Relaxed structures: HfTi3O8

In HfTi3O8, one Ti atom in 9 (site 2 of 2) was replaced by Sc or V. All runs used one cell of 36 atoms, in which the atoms and the lattice relaxed.

Sc substituting for Ti (site 2 of 2) in HfTi3O8 (C222), 1 in 9, relaxed in LDA (GPAW):
36
Lattice="0 -5.4008 -5.3981 -4.8771 2.7012 -5.3989 4.8771 2.7012 -5.3989" pbc="T T T"
O 0.441 -1.407 -12.176
Ti 2.436 -1.342 -12.18
O -0.438 1.422 -12.2
O -2.796 -2.691 -10.808
O -2.124 0.033 -10.827
Hf -0.014 0.018 -10.816
O 2.081 -0.008 -10.786
Hf -0.014 5.385 -10.779
Ti -2.441 -1.357 -9.415
O -4.437 -1.291 -9.418
O -0.551 -1.333 -9.445
O 0.475 1.38 -9.393
Ti 2.436 1.352 -9.425
O -0.438 3.981 -9.395
O -2.188 -2.7 -8.098
Sc -0.006 -2.7 -8.098
O 2.191 -2.7 -8.098
O -2.833 0.015 -8.112
O 2.837 0.02 -8.113
O -2.04 2.682 -8.084
Ti 0.006 2.697 -8.087
O 2.045 2.687 -8.084
O -0.551 -4.066 -6.75
O 0.544 -1.326 -6.782
Ti 2.44 -1.343 -6.786
O -4.402 1.323 -6.803
Ti -2.441 1.351 -6.771
O -0.471 1.383 -6.791
O -2.08 0.001 -5.399
Hf 0.021 0.001 -5.399
O 2.162 0.001 -5.399
O 2.753 2.67 -5.369
O -0.471 -1.382 -4.006
O 0.544 1.327 -4.016
Ti 2.44 1.344 -4.011
Ti 0.006 -2.696 -2.711

V substituting for Ti (site 2 of 2) in HfTi3O8 (C222), 1 in 9, spin-polarized, relaxed in LDA (GPAW):
36
Lattice="0 -5.3797 -5.3878 -4.8617 2.6558 -5.3538 4.8617 2.6558 -5.3538" pbc="T T T"
O 0.473 -1.43 -12.124
Ti 2.421 -1.367 -12.128
O -0.468 1.303 -12.114
O 2.801 -2.707 -10.757
O -2.78 -2.72 -10.748
O -2.061 -0.062 -10.715
Hf 0.007 -0.068 -10.711
O 2.081 -0.05 -10.724
Ti 2.422 1.291 -9.353
O -0.43 -1.455 -9.296
Ti -2.441 -1.402 -9.344
O -4.389 -1.339 -9.348
O 0.459 1.337 -9.338
O -0.468 3.963 -9.324
O -2.042 -2.713 -8.059
V 0.089 -2.713 -8.059
O 1.964 -2.713 -8.059
O 2.82 -0.05 -8.037
Ti -4.852 -0.04 -8.037
O -2.837 -0.029 -8.046
O 2.024 2.64 -8.038
O -2.041 2.661 -8.047
Ti 0.009 2.651 -8.047
O -0.43 -3.97 -6.822
O -0.478 1.351 -6.763
O 0.459 -1.413 -6.745
Ti 2.423 -1.358 -6.707
O -4.402 1.274 -6.746
Ti -2.439 1.319 -6.731
Hf 0.007 -5.357 -5.407
O -2.086 -0.023 -5.365
Hf -0.018 -0.023 -5.365
O 2.074 -0.023 -5.365
O -0.478 -1.396 -3.967
Ti 2.423 1.313 -4.024
O 0.459 1.368 -3.986
